Relaxed structures: TiHfCN

In TiHfCN, every Ti atom was replaced by V or Mo. Each began in the structure of TiHfCN, and the atoms and the lattice relaxed within its symmetry.

VHfCN (I-4m2), relaxed in PBEsol (VASP):
{"group": "I-4m2", "cell": {"a": 4.361, "c": 8.751}, "sites": [["C", "2b", 0, 0, 0.5], ["C", "2c", 0, 0.5, 0.25], ["Hf", "4e", 0, 0, 0.2475], ["N", "2a", 0, 0, 0], ["N", "2d", 0, 0.5, 0.75], ["V", "4f", 0, 0.5, 0.016]]}

MoHfCN (I-4m2), unstable to distortion according to a learned potential, relaxed in PBEsol (VASP):
{"group": "I-4m2", "cell": {"a": 4.43, "c": 8.907}, "sites": [["C", "2b", 0, 0, 0.5], ["C", "2c", 0, 0.5, 0.25], ["Hf", "4e", 0, 0, 0.2482], ["Mo", "4f", 0, 0.5, 0.0173], ["N", "2a", 0, 0, 0], ["N", "2d", 0, 0.5, 0.75]]}

VHfCN (I-4m2), held on the lattice of TiHfCN, relaxed in r2SCAN (VASP):
{"group": "I-4m2", "cell": {"a": 4.447, "c": 8.92}, "sites": [["C", "2b", 0, 0, 0.5], ["C", "2c", 0, 0.5, 0.25], ["Hf", "4e", 0, 0, 0.2476], ["N", "2a", 0, 0, 0], ["N", "2d", 0, 0.5, 0.75], ["V", "4f", 0, 0.5, 0.0192]]}

VHfCN (I-4m2), held on the lattice of TiHfCN, relaxed in PBEsol (VASP):
{"group": "I-4m2", "cell": {"a": 4.419, "c": 8.857}, "sites": [["C", "2b", 0, 0, 0.5], ["C", "2c", 0, 0.5, 0.25], ["Hf", "4e", 0, 0, 0.2475], ["N", "2a", 0, 0, 0], ["N", "2d", 0, 0.5, 0.75], ["V", "4f", 0, 0.5, 0.0175]]}
